Relaxed structures: CaPbCdO2ICl

In CaPbCdO2ICl, every Ca atom was replaced by Mg or Sr. Each began in the structure of CaPbCdO2ICl, and the atoms and the lattice relaxed within its symmetry.

MgPbCdO2ICl (Cm), relaxed in PBEsol (our DFT code):
{"group": "Cm", "cell": {"a": 12.502, "b": 3.828, "c": 7.242, "beta": 121.39}, "sites": [["Cd", "2a", 0.3049, 0.5, 0.2208], ["Cl", "2a", 0.2006, 0, 0.9186], ["I", "2a", 0.3733, 0, 0.6174], ["Mg", "2a", 0.0564, 0, 0.0734], ["O", "2a", 0.1185, 0.5, 0.1694], ["O", "2a", 0.4869, 0.5, 0.2698], ["Pb", "2a", 0.1014, 0.5, 0.4694]]}

MgPbCdO2ICl (Cm), relaxed in r2SCAN+rVV10 (our DFT code):
{"group": "Cm", "cell": {"a": 12.583, "b": 3.821, "c": 7.243, "beta": 121.39}, "sites": [["Cd", "2a", 0.3052, 0.5, 0.2219], ["Cl", "2a", 0.2013, 0, 0.9205], ["I", "2a", 0.3754, 0, 0.6229], ["Mg", "2a", 0.0554, 0, 0.0712], ["O", "2a", 0.1192, 0.5, 0.1708], ["O", "2a", 0.4859, 0.5, 0.2658], ["Pb", "2a", 0.0997, 0.5, 0.4655]]}

MgPbCdO2ICl (Cm), relaxed in MS-B86bl (VASP):
{"group": "Cm", "cell": {"a": 12.63, "b": 3.96, "c": 7.856, "beta": 118.09}, "sites": [["Cd", "2a", 0.3055, 0.5, 0.2182], ["Cl", "2a", 0.205, 0, 0.9448], ["I", "2a", 0.3536, 0, 0.5623], ["Mg", "2a", 0.0772, 0, 0.1157], ["O", "2a", 0.1177, 0.5, 0.175], ["O", "2a", 0.4902, 0.5, 0.2742], ["Pb", "2a", 0.0928, 0.5, 0.4484]]}

SrPbCdO2ICl (Cm), relaxed in PBEsol (our DFT code):
{"group": "Cm", "cell": {"a": 12.166, "b": 3.99, "c": 8.001, "beta": 121.64}, "sites": [["Cd", "2a", 0.2006, 0, 0.7689], ["Cl", "2a", 0.2429, 0.5, 0.042], ["I", "2a", 0.1169, 0.5, 0.3989], ["O", "2a", 0.0084, 0, 0.6885], ["O", "2a", 0.388, 0, 0.8284], ["Pb", "2a", 0.3932, 0, 0.5454], ["Sr", "2a", 0.0077, 0, 0.9893]]}

SrPbCdO2ICl (Cm), relaxed in r2SCAN+rVV10 (our DFT code):
{"group": "Cm", "cell": {"a": 12.224, "b": 3.991, "c": 8.046, "beta": 122.41}, "sites": [["Cd", "2a", 0.2991, 0.5, 0.2314], ["Cl", "2a", 0.2542, 0, 0.955], ["I", "2a", 0.3882, 0, 0.6034], ["O", "2a", 0.1118, 0.5, 0.1737], ["O", "2a", 0.4918, 0.5, 0.3121], ["Pb", "2a", 0.1081, 0.5, 0.4549], ["Sr", "2a", 0.4889, 0.5, 0.0082]]}

SrPbCdO2ICl (Cm), relaxed in MS-B86bl (VASP):
{"group": "Cm", "cell": {"a": 12.395, "b": 4.133, "c": 8.284, "beta": 120.28}, "sites": [["Cd", "2a", 0.3024, 0.5, 0.2347], ["Cl", "2a", 0.2543, 0, 0.972], ["I", "2a", 0.3773, 0, 0.6039], ["O", "2a", 0.1148, 0.5, 0.173], ["O", "2a", 0.4906, 0.5, 0.303], ["Pb", "2a", 0.0989, 0.5, 0.4368], ["Sr", "2a", 0.0037, 0, 0.0153]]}

SrPbCdO2ICl (Cm), held on the lattice of CaPbCdO2ICl, relaxed in r2SCAN (our DFT code):
{"group": "Cm", "cell": {"a": 12.612, "b": 3.981, "c": 7.639, "beta": 121.61}, "sites": [["Cd", "2a", 0.3017, 0.5, 0.2285], ["Cl", "2a", 0.2419, 0, 0.9462], ["I", "2a", 0.3754, 0, 0.5972], ["O", "2a", 0.1208, 0.5, 0.1822], ["O", "2a", 0.4895, 0.5, 0.3092], ["Pb", "2a", 0.1037, 0.5, 0.4638], ["Sr", "2a", 0.0091, 0, 0.0116]]}

SrPbCdO2ICl (Cm), held on the lattice of CaPbCdO2ICl, relaxed in PBEsol (our DFT code):
{"group": "Cm", "cell": {"a": 12.472, "b": 3.947, "c": 7.532, "beta": 121.76}, "sites": [["Cd", "2a", 0.3011, 0.5, 0.2266], ["Cl", "2a", 0.242, 0, 0.941], ["I", "2a", 0.3742, 0, 0.5949], ["O", "2a", 0.1197, 0.5, 0.1799], ["O", "2a", 0.4909, 0.5, 0.3133], ["Pb", "2a", 0.1067, 0.5, 0.4716], ["Sr", "2a", 0.0075, 0, 0.0114]]}

SrPbCdO2ICl (Cm), held on the lattice of CaPbCdO2ICl, relaxed in r2SCAN+rVV10 (our DFT code):
{"group": "Cm", "cell": {"a": 12.526, "b": 3.955, "c": 7.563, "beta": 121.89}, "sites": [["Cd", "2a", 0.3005, 0.5, 0.2269], ["Cl", "2a", 0.2441, 0, 0.9425], ["I", "2a", 0.377, 0, 0.5951], ["O", "2a", 0.1189, 0.5, 0.1801], ["O", "2a", 0.4908, 0.5, 0.3146], ["Pb", "2a", 0.1065, 0.5, 0.4697], ["Sr", "2a", 0.0042, 0, 0.0098]]}

SrPbCdO2ICl (Cm), held on the lattice of CaPbCdO2ICl, relaxed in MS-B86bl (VASP):
{"group": "Cm", "cell": {"a": 12.741, "b": 4.058, "c": 7.829, "beta": 121.27}, "sites": [["Cd", "2a", 0.3031, 0.5, 0.2321], ["Cl", "2a", 0.2424, 0, 0.9529], ["I", "2a", 0.3732, 0, 0.5985], ["O", "2a", 0.1208, 0.5, 0.1809], ["O", "2a", 0.4895, 0.5, 0.306], ["Pb", "2a", 0.1011, 0.5, 0.4549], ["Sr", "2a", 0.012, 0, 0.0135]]}
